BaScAu2Ga2 (P-3m1)

BaScAu2Ga2 was derived from SrYAu2Ga2 (P-3m1) by replacing Y by Sc, then replacing Sr by Ba.

Method
We optimised the atoms and lattice with plane-wave r2SCAN in our DFT code, keeping the symmetry. For comparison we relaxed it with the hybrid HSE06 (our DFT code), PBEsol (our DFT code) and the machine-learned potential PET-OMAD-S.

Computing times, on virtual CPUs of a shared Intel Xeon server
Method | k-points | One run
r2SCAN (our DFT code) | 9×9×5 | 4.1 min on 1 CPU
r2SCAN (GPAW) | 9×9×5 | not given
PBEsol (our DFT code) | 9×9×5 | 2.5 min on 1 CPU
r2SCAN+SOC (our DFT code) | 9×9×5 | 2.8 min on 4 CPUs
HISS (our DFT code) | 7×7×4 | 3.4 min on 4 CPUs
HSE06 (our DFT code) | 7×7×4 | 3.8 min on 4 CPUs
PET-OMAD-S | n/a | under 1 s on 1 CPU
One run is the wall time to compute the 6-atom cell from scratch, at fixed geometry with those k-points, plus any analysis of its bands, orbitals and charges, which differs between methods.

HSE06 tends to make a metal's bands too wide and its moments too large, so a GGA is often nearer to measurement. The density of states is a broadened average over interpolated bands, and can be 20% or more from the value at the Fermi level itself.

Properties
Property | r2SCAN | HSE06 | PBEsol | PET-OMAD-S
Formation energy (eV/atom) | −0.801 | −0.768 | −0.748 | −0.734
Volume per atom (Å³) | 23.11 | 23.32 | 22.46 | 22.47
Bulk modulus (GPa) | n/a | 68 | 72 | 68
Density of states at E_F (states/eV per atom) | 0.49 | 0.40 | 0.55 | n/a
Shear modulus (GPa) | n/a | 32 | 31 | 30
Debye temperature from elasticity (K) | n/a | 225 | 222 | 219
Highest phonon at Γ (cm⁻¹) | 214 | 215 | 216 | 207

It has no band gap in r2SCAN. It has none in HISS or HSE06 either.

Stability
At 0 K, r2SCAN finds no imaginary vibration at the zone centre.

Structure
The crystal is trigonal (P-3m1). Its primitive cell in extended XYZ format, in Å:
6
Lattice="4.5206 0 0 -2.2603 3.9149 0 0 0 7.8343" pbc="T T T"
Ga 0 2.61 5.352
Ga 2.26 1.305 2.482
Ba 0 0 0
Sc 0 0 3.917
Au 0 2.61 2.52
Au 2.26 1.305 5.314